Computed properties of BiGaSnTe (R3m)

The starting structure is a calculated one from the Alexandria database (agm005217165).

Method
We optimised the atoms and lattice with plane-wave r2SCAN+D3(BJ) in our DFT code, keeping the symmetry. For comparison we relaxed it with rVV10 (our DFT code).

Computing times, on virtual CPUs of a shared AMD EPYC server
Method | k-points | One run
r2SCAN+D3(BJ) (our DFT code) | 10×10×10 | 89 s on 1 CPU
r2SCAN+D3(BJ) (GPAW) | 10×10×10 | not given
rVV10 (our DFT code) | 10×10×10 | 50 s on 1 CPU
r2SCAN (VASP) | 10×10×10 | not given
OFR2 (VASP) | 10×10×10 | not given
HSE06+D3(BJ) (VASP) | 10×10×10 | not given
One run is the wall time to compute the 4-atom cell from scratch, at fixed geometry with those k-points, plus any analysis of its bands, orbitals and charges, which differs between methods. HSE06+D3(BJ) (VASP) takes its exact exchange from every second k-point along each axis.

The Fermi velocity is from interpolated bands, which at times puts it 10 to 20% too low. The density of states is a broadened average over interpolated bands, and can be 20% or more from the value at the Fermi level itself.

Structure
data_BiGaSnTe
_symmetry_space_group_name_H-M 'R3m'
_symmetry_Int_Tables_number 160
_cell_length_a 4.296
_cell_length_b 4.296
_cell_length_c 25.56
_cell_angle_alpha 90
_cell_angle_beta 90
_cell_angle_gamma 120
loop_
_atom_site_label
_atom_site_fract_x
_atom_site_fract_y
_atom_site_fract_z
Ga1 0 0 0.9997
Sn1 0 0 0.8978
Te1 0 0 0.7117
Bi1 0 0 0.1747

Properties
Property | r2SCAN+D3(BJ) | rVV10
Formation energy (eV/atom) | −0.133 | −0.092
Volume per atom (Å³) | 34.05 | 35.50
Bulk modulus (GPa) | n/a | 26
Density of states at E_F (states/eV per atom) | 0.06 | 0.16
Shear modulus (GPa) | n/a | 10
Highest phonon at Γ (cm⁻¹) | n/a | 213
Mean Fermi velocity (10⁵ m/s) | n/a | 4.3

It has no band gap in r2SCAN+D3(BJ).

Stability
At 0 K, rVV10 finds no imaginary vibration at the zone centre.